Relaxed structures: CuAlSeS

In CuAlSeS, a fraction x of the Se atoms was replaced by Te. Every composition used one cell of 16 atoms with 4 of these sites, and the atoms and the lattice relaxed.

Cu4Al4TeSe3S4 (P1), relaxed in PBEsol (VASP):
16
Lattice="0.0002 -5.4686 0.001 -5.4621 0.0002 -0.0135 -0.0267 0.0021 -10.8481" pbc="T T T"
Al -2.684 -2.676 -10.777
Cu -0.106 -0.093 -10.741
Se -1.334 -4.072 -9.352
Se -4.128 -1.381 -9.356
Al -2.752 -5.441 -7.988
Cu -5.47 -2.726 -7.865
S -4.096 -4.119 -6.699
S -1.392 -1.309 -6.708
Al -0.016 -5.447 -5.454
Cu -2.742 -2.711 -5.46
S -1.361 -4.08 -4.216
S -4.168 -1.376 -4.225
Cu -2.683 -0.073 -3.072
Al -0.067 -2.694 -2.917
Se -1.39 -1.326 -1.456
Te -4.084 -4.204 -1.435

Cu2Al2TeSeS2 (P1), relaxed in PBEsol (VASP):
16
Lattice="0 -5.5245 -0.01 -5.5203 0 -0.0147 -0.029 -0.0197 -10.9504" pbc="T T T"
Te -4.243 -1.417 -9.469
Se -1.346 -4.133 -9.433
Al -2.749 -5.454 -7.996
Cu -0.081 -2.828 -7.834
S -4.135 -4.155 -6.706
S -1.403 -1.309 -6.716
Al -5.52 -5.51 -5.5
Cu -2.742 -2.752 -5.489
S -1.356 -4.135 -4.25
S -4.198 -1.401 -4.28
Cu -2.716 -0.089 -3.126
Al -0.037 -2.725 -2.979
Te -4.121 -4.265 -1.508
Se -1.403 -1.366 -1.538
Al -2.618 -2.778 -0.012
Cu -0.179 -0.017 0.001

Cu4Al4Te3SeS4 (P1), relaxed in PBEsol (VASP):
16
Lattice="0.0006 -5.5963 -0.0111 -5.5835 0.0006 -0.0032 -0.0063 -0.022 -11.0209" pbc="T T T"
Cu -0.114 -5.535 -10.93
Al -2.727 -2.907 -10.945
Te -4.287 -1.44 -9.475
Se -1.364 -4.19 -9.421
Al -2.761 -5.558 -8.012
Cu -0.067 -2.86 -7.861
S -4.172 -4.233 -6.753
S -1.406 -1.34 -6.745
Al -5.566 -5.601 -5.554
Cu -2.759 -2.819 -5.551
S -4.214 -1.426 -4.365
S -1.336 -4.196 -4.333
Cu -2.802 -0.018 -3.231
Al -5.555 -2.794 -3.087
Te -4.169 -4.319 -1.525
Te -1.421 -1.323 -1.527

CuAlTeS (P-4), relaxed in PBEsol (VASP):
{"group": "P-4", "cell": {"a": 5.658, "c": 11.094}, "sites": [["Al", "1b", 0, 0, 0.5], ["Al", "1c", 0.5, 0.5, 0], ["Al", "2g", 0, 0.5, 0.718], ["Cu", "1a", 0, 0, 0], ["Cu", "1d", 0.5, 0.5, 0.5], ["Cu", "2g", 0, 0.5, 0.2952], ["S", "4h", 0.2412, 0.2522, 0.606], ["Te", "4h", 0.2328, 0.2543, 0.1432]]}
